Crystal record: AuAg5Zn6 (C2/m)

The starting structure is a calculated one from the Alexandria database (agm006093938).

How was it computed?
We optimised the atoms and lattice with plane-wave r2SCAN in our DFT code, keeping the symmetry. For comparison we relaxed it with PBEsol (our DFT code).

Computing times, on virtual CPUs of a shared AMD EPYC server
Method | k-points | One run
r2SCAN (our DFT code) | 6×6×7 | 1.9 min on 1 CPU
r2SCAN (VASP) | 6×6×7 | not given
PBEsol (our DFT code) | 6×6×7 | 81 s on 1 CPU
HSE06 (our DFT code) | 6×6×7 | 82 s on 12 CPUs
One run is the wall time to compute the 12-atom cell from scratch, at fixed geometry with those k-points, plus any analysis of its bands, orbitals and charges, which differs between methods.

The density of states is a broadened average over interpolated bands, and can be 20% or more from the value at the Fermi level itself.

Where are the atoms?
data_AuAg5Zn6
_symmetry_space_group_name_H-M 'C2/m'
_symmetry_Int_Tables_number 12
_cell_length_a 14.117
_cell_length_b 6.156
_cell_length_c 4.473
_cell_angle_alpha 90
_cell_angle_beta 106.62
_cell_angle_gamma 90
loop_
_atom_site_label
_atom_site_fract_x
_atom_site_fract_y
_atom_site_fract_z
Zn1 0 0.2549 0.5
Zn2 0.1641 0.253 0.1744
Ag1 0 0 0
Ag2 0.1664 0 0.6749
Ag3 0.327 0 0.3177
Au1 0 0.5 0

What is known of its stability?
The machine-learned potential PET-MAD-S 1.6 relaxes the crystal into a higher symmetry, or very nearly so.

What does the calculation predict?
Property | Method and value
Formation energy (eV/atom) | r2SCAN gives −0.071, PBEsol gives −0.098
Volume per atom (Å³) | r2SCAN gives 15.52, PBEsol gives 15.19
Bulk modulus (GPa) | PBEsol gives 117
Density of states within 0.4 eV of E_F (states/eV per atom) | r2SCAN gives 0.23, PBEsol gives 0.25

It has no band gap in r2SCAN. It has none in HSE06 either.